Relaxed structures: Nb3Br8

Biaxial strain was applied to Nb3Br8 in the (0001) plane. Positive strain is tensile. The atoms and the rest of the lattice relaxed, so that the only stress is the imposed one.

Nb3Br8 (R-3m), -1% biaxial strain in the (0001) plane, relaxed in PBE+D3(BJ) (GPAW):
{"group": "R-3m", "cell": {"a": 6.984, "c": 38.734}, "sites": [["Br", "6c", 0, 0, 0.2141], ["Br", "6c", 0, 0, 0.3648], ["Br", "18h", 0.0018, 0.5009, 0.7945], ["Br", "18h", 0.0072, 0.5036, 0.6218], ["Nb", "18h", 0.0616, 0.5308, 0.0825]]}

Nb3Br8 (R-3m), +1% biaxial strain in the (0001) plane, relaxed in PBE+D3(BJ) (GPAW):
{"group": "R-3m", "cell": {"a": 7.125, "c": 38.371}, "sites": [["Br", "6c", 0, 0, 0.2146], ["Br", "6c", 0, 0, 0.3644], ["Br", "18h", 0.0015, 0.5007, 0.2058], ["Br", "18h", 0.006, 0.503, 0.6215], ["Nb", "18h", 0.0638, 0.5319, 0.0822]]}

Nb3Br8 (R-3m), +2% biaxial strain in the (0001) plane, relaxed in PBE+D3(BJ) (GPAW):
{"group": "R-3m", "cell": {"a": 7.195, "c": 38.199}, "sites": [["Br", "6c", 0, 0, 0.2148], ["Br", "6c", 0, 0, 0.3642], ["Br", "18h", 0.0034, 0.5017, 0.2059], ["Br", "18h", 0.0053, 0.5027, 0.6213], ["Nb", "18h", 0.0649, 0.5324, 0.0821]]}

Nb3Br8 (R-3m), +2% biaxial strain in the (0001) plane, other dimensions held, relaxed in PBE+D3(BJ) (GPAW) (doubtful):
{"group": "R-3m", "cell": {"a": 7.195, "c": 38.584}, "sites": [["Br", "6c", 0, 0, 0.215], ["Br", "6c", 0, 0, 0.3648], ["Br", "18h", 0.0037, 0.5018, 0.2061], ["Br", "18h", 0.0048, 0.5024, 0.6209], ["Nb", "18h", 0.0649, 0.5324, 0.0822]]}
